Relaxed structures: Ba2AgO6I

Hydrostatic pressure was applied to Ba2AgO6I. The atoms and the lattice relaxed at each pressure.

Ba2AgO6I (Fm-3m), at 3 GPa, relaxed in PBEsol (VASP):
{"group": "Fm-3m", "cell": {"a": 8.343}, "sites": [["Ag", "4b", 0, 0, 0.5], ["Ba", "8c", 0.25, 0.25, 0.25], ["I", "4a", 0, 0, 0], ["O", "24e", 0, 0, 0.2287]]}

Ba2AgO6I (Fm-3m), at 6 GPa, relaxed in PBEsol (VASP):
{"group": "Fm-3m", "cell": {"a": 8.277}, "sites": [["Ag", "4b", 0, 0, 0.5], ["Ba", "8c", 0.25, 0.25, 0.25], ["I", "4a", 0, 0, 0], ["O", "24e", 0, 0, 0.2298]]}

Ba2AgO6I (Fm-3m), at 9 GPa, relaxed in PBEsol (VASP):
{"group": "Fm-3m", "cell": {"a": 8.22}, "sites": [["Ag", "4b", 0, 0, 0.5], ["Ba", "8c", 0.25, 0.25, 0.25], ["I", "4a", 0, 0, 0], ["O", "24e", 0, 0, 0.2307]]}

Ba2AgO6I (Fm-3m), at 12 GPa, relaxed in PBEsol (VASP) (doubtful):
{"group": "Fm-3m", "cell": {"a": 8.168}, "sites": [["Ag", "4b", 0, 0, 0.5], ["Ba", "8c", 0.25, 0.25, 0.25], ["I", "4a", 0, 0, 0], ["O", "24e", 0, 0, 0.2314]]}
